Relaxed structures: HfCoSi

Biaxial strain was applied to HfCoSi in the (010) plane. Positive strain is tensile. The atoms and the rest of the lattice relaxed, so that the only stress is the imposed one.

HfCoSi (Pnma), -2% biaxial strain in the (010) plane, relaxed in r2SCAN (VASP):
{"group": "Pnma", "cell": {"a": 6.233, "b": 3.876, "c": 6.876}, "sites": [["Co", "4c", 0.1469, 0.25, 0.4321], ["Hf", "4c", 0.0035, 0.25, 0.8042], ["Si", "4c", 0.2183, 0.75, 0.6052]]}

HfCoSi (Pnma), -2% biaxial strain in the (010) plane, relaxed in PBEsol (VASP):
{"group": "Pnma", "cell": {"a": 6.207, "b": 3.868, "c": 6.855}, "sites": [["Co", "4c", 0.1485, 0.25, 0.4321], ["Hf", "4c", 0.0034, 0.25, 0.8049], ["Si", "4c", 0.2177, 0.75, 0.6057]]}

HfCoSi (Pnma), -1% biaxial strain in the (010) plane, relaxed in r2SCAN (VASP):
{"group": "Pnma", "cell": {"a": 6.297, "b": 3.843, "c": 6.946}, "sites": [["Co", "4c", 0.1454, 0.25, 0.4315], ["Hf", "4c", 0.0051, 0.25, 0.8046], ["Si", "4c", 0.2187, 0.75, 0.605]]}

HfCoSi (Pnma), -1% biaxial strain in the (010) plane, relaxed in PBEsol (VASP):
{"group": "Pnma", "cell": {"a": 6.271, "b": 3.832, "c": 6.925}, "sites": [["Co", "4c", 0.1468, 0.25, 0.4315], ["Hf", "4c", 0.0052, 0.25, 0.8054], ["Si", "4c", 0.2183, 0.75, 0.6057]]}

HfCoSi (Pnma), +1% biaxial strain in the (010) plane, relaxed in r2SCAN (VASP):
{"group": "Pnma", "cell": {"a": 6.424, "b": 3.778, "c": 7.086}, "sites": [["Co", "4c", 0.143, 0.25, 0.4301], ["Hf", "4c", 0.0082, 0.25, 0.8055], ["Si", "4c", 0.2194, 0.75, 0.6045]]}

HfCoSi (Pnma), +1% biaxial strain in the (010) plane, relaxed in PBEsol (VASP):
{"group": "Pnma", "cell": {"a": 6.397, "b": 3.763, "c": 7.065}, "sites": [["Co", "4c", 0.1441, 0.25, 0.4301], ["Hf", "4c", 0.0087, 0.25, 0.8067], ["Si", "4c", 0.2191, 0.75, 0.6055]]}

HfCoSi (Pnma), +2% biaxial strain in the (010) plane, relaxed in r2SCAN (VASP):
{"group": "Pnma", "cell": {"a": 6.488, "b": 3.746, "c": 7.157}, "sites": [["Co", "4c", 0.1419, 0.25, 0.4294], ["Hf", "4c", 0.0098, 0.25, 0.8061], ["Si", "4c", 0.2197, 0.75, 0.6045]]}

HfCoSi (Pnma), +2% biaxial strain in the (010) plane, relaxed in PBEsol (VASP):
{"group": "Pnma", "cell": {"a": 6.461, "b": 3.729, "c": 7.135}, "sites": [["Co", "4c", 0.143, 0.25, 0.4293], ["Hf", "4c", 0.0104, 0.25, 0.8074], ["Si", "4c", 0.2195, 0.75, 0.6056]]}

HfCoSi (Pnma), +2% biaxial strain in the (010) plane, other dimensions held, relaxed in r2SCAN (VASP):
{"group": "Pnma", "cell": {"a": 6.488, "b": 3.811, "c": 7.157}, "sites": [["Co", "4c", 0.1418, 0.25, 0.43], ["Hf", "4c", 0.0079, 0.25, 0.8042], ["Si", "4c", 0.2196, 0.75, 0.6037]]}

HfCoSi (Pnma), +2% biaxial strain in the (010) plane, other dimensions held, relaxed in PBEsol (VASP):
{"group": "Pnma", "cell": {"a": 6.461, "b": 3.798, "c": 7.135}, "sites": [["Co", "4c", 0.1431, 0.25, 0.43], ["Hf", "4c", 0.0083, 0.25, 0.8054], ["Si", "4c", 0.2193, 0.75, 0.6048]]}
